Relaxed structures: AuIn2

Films of AuIn2 with (111) faces were cut to different thicknesses. Each has the bulk's composition, and bare surfaces. The in-plane lattice was held at the bulk's, and all atoms relaxed.

The (111) surface of AuIn2 (Fm-3m), 3.9 Å film, relaxed in PBE (Quantum ESPRESSO):
3
Lattice="4.727 0 0 -2.3635 4.0937 0 0 0 14.9315" pbc="T T F"
In 0 0 6.69
Au 2.364 1.365 7.466
In 0 2.729 8.242

The (111) surface of AuIn2 (Fm-3m), 7.7 Å film, relaxed in PBE (Quantum ESPRESSO):
6
Lattice="4.727 0 0 -2.3635 4.0937 0 0 0 18.7945" pbc="T T F"
In 0 0 6.45
Au 2.364 1.365 7.469
In 0 2.729 8.424
In 2.364 1.365 10.37
Au 0 2.729 11.325
In 0 0 12.345

The (111) surface of AuIn2 (Fm-3m), 11.6 Å film, relaxed in PBE (Quantum ESPRESSO):
9
Lattice="4.727 0 0 -2.3635 4.0937 0 0 0 22.6575" pbc="T T F"
In 0 0 6.51
Au 2.364 1.365 7.453
In 0 2.729 8.408
In 2.364 1.365 10.345
Au 0 2.729 11.329
In 0 0 12.313
In 0 2.729 14.249
Au 0 0 15.204
In 2.364 1.365 16.147

The (111) surface of AuIn2 (Fm-3m), 15.5 Å film, relaxed in PBE (Quantum ESPRESSO):
12
Lattice="4.727 0 0 -2.3635 4.0937 0 0 0 26.5205" pbc="T T F"
In 0 0 6.508
Au 2.364 1.365 7.462
In 0 2.729 8.406
In 2.364 1.365 10.342
Au 0 2.729 11.322
In 0 0 12.282
In 0 2.729 14.238
Au 0 0 15.198
In 2.364 1.365 16.178
In 0 0 18.115
Au 2.364 1.365 19.058
In 0 2.729 20.012
